Sc5In4Ga (P4/mmm)

The starting structure is a calculated one from the Alexandria database (agm003644579).

How was it computed?
Our DFT code relaxed the cell in r2SCAN, with our DFT code's soft PAW datasets, plane waves to 500 eV, Gaussian smearing of 0.1 eV. That geometry also served for the hybrid HSE06 (our DFT code). A copy was also relaxed with PBEsol (our DFT code) and the machine-learned potential SevenNet-0.

Computing times, on virtual CPUs of a shared AMD EPYC server
Method | k-points | One run
r2SCAN (our DFT code) | 11×11×2 | 74 s on 1 CPU
r2SCAN (VASP) | 11×11×2 | not given
PBEsol (our DFT code) | 11×11×2 | 47 s on 1 CPU
MS1 (VASP) | 11×11×2 | not given
r2SCAN+SOC (our DFT code) | 11×11×2 | 1.8 min on 2 CPUs
HSE06 (our DFT code) | 10×10×2 | 61 s on 8 CPUs
HSEsol (our DFT code) | 10×10×2 | 61 s on 8 CPUs
SevenNet-0 | n/a | under 1 s on 1 CPU
One run is the wall time to compute the 10-atom cell from scratch, at fixed geometry with those k-points, plus any analysis of its bands, orbitals and charges, which differs between methods.

HSE06 tends to make a metal's bands too wide and its moments too large, so a GGA is often nearer to measurement. The density of states is a broadened average over interpolated bands, and can be 20% or more from the value at the Fermi level itself.

Where are the atoms?
The crystal is tetragonal (P4/mmm). Its primitive cell in POSCAR format:
Sc5In4Ga
1.0
3.1996 0 0
0 3.1996 0
0 0 21.0333
Sc Ga In
5 1 4
Direct
0 0 0
0 0 0.2051
0 0 0.7949
0 0 0.4117
0 0 0.5883
0.5 0.5 0.5
0.5 0.5 0.1025
0.5 0.5 0.8975
0.5 0.5 0.3073
0.5 0.5 0.6927

What does the calculation predict?
Formation energy (eV/atom): r2SCAN gives −0.570, PBEsol gives −0.528, SevenNet-0 gives −0.524
Volume per atom (Å³): r2SCAN gives 21.53, PBEsol gives 20.88, SevenNet-0 gives 22.00
Bulk modulus (GPa): PBEsol gives 76, SevenNet-0 gives 71
Density of states at E_F (states/eV per atom): r2SCAN gives 0.77, HSE06 gives 0.55, PBEsol gives 0.88
Shear modulus (GPa): PBEsol gives 42, SevenNet-0 gives 13
Debye temperature from elasticity (K): PBEsol gives 320, SevenNet-0 gives 185
Highest phonon at Γ (cm⁻¹): PBEsol gives 211, SevenNet-0 gives 137

It has no band gap in r2SCAN, and the states at the Fermi level are mainly Sc d. It has none in HSE06 or HSEsol either.

What is known of its stability?
At 0 K, PBEsol finds no imaginary vibration at the zone centre.